LaLuSbBi (R3m)

The starting structure is that of LaBi (Fm-3m), with half of the La replaced by Lu and half of the Bi replaced by Sb in one ordered arrangement.

VASP relaxed the cell in r2SCAN, with PBE PAW potentials (Sb, La, Lu, Bi_d), a 500 eV cutoff, Gaussian smearing of 0.1 eV. That geometry also served for AM05 (VASP). A copy was also relaxed with PBEsol (GPAW) and the machine-learned potential MACE-MPA-0.

Computing times, on virtual CPUs of a shared Intel Xeon server
Method | k-points | One run
r2SCAN (VASP) | 10×10×10 | not given
PBEsol (GPAW) | 10×10×10 | 4.3 min on 8 CPUs
AM05 (VASP) | 10×10×10 | not given
rSCAN (VASP) | 10×10×10 | not given
MACE-MPA-0 | n/a | under 1 s on 1 CPU
One run is the wall time to compute the 4-atom cell from scratch, at fixed geometry with those k-points, plus any analysis of its bands, orbitals and charges, which differs between methods.

The Fermi velocity is from interpolated bands, which at times puts it 10 to 20% too low. The density of states is a broadened average over interpolated bands, and can be 20% or more from the value at the Fermi level itself.

data_LaLuSbBi
_symmetry_space_group_name_H-M 'R3m'
_symmetry_Int_Tables_number 160
_cell_length_a 4.516
_cell_length_b 4.516
_cell_length_c 22.014
_cell_angle_alpha 90
_cell_angle_beta 90
_cell_angle_gamma 120
loop_
_atom_site_label
_atom_site_fract_x
_atom_site_fract_y
_atom_site_fract_z
Sb1 0 0 0.4938
La1 0 0 0.2484
Lu1 0 0 0.7516
Bi1 0 0 0.0062

At 0 K, MACE-MPA-0 finds no imaginary vibration in a supercell of 32 atoms.

Property | r2SCAN | PBEsol | MACE-MPA-0 | AM05
Formation energy (eV/atom) | −1.243 | −1.023 | −1.026 | n/a
Volume per atom (Å³) | 32.41 | 30.98 | 32.49 | n/a
Bulk modulus (GPa) | n/a | n/a | 52 | n/a
Density of states at E_F (states/eV per atom) | 0.11 | 0.17 | n/a | 0.16
Mean Fermi velocity (10⁵ m/s) | n/a | 6.2 | n/a | 5.9

It has no band gap in r2SCAN. Local-orbital PBEsol in the program CP2K has no result, as it failed a test of convergence.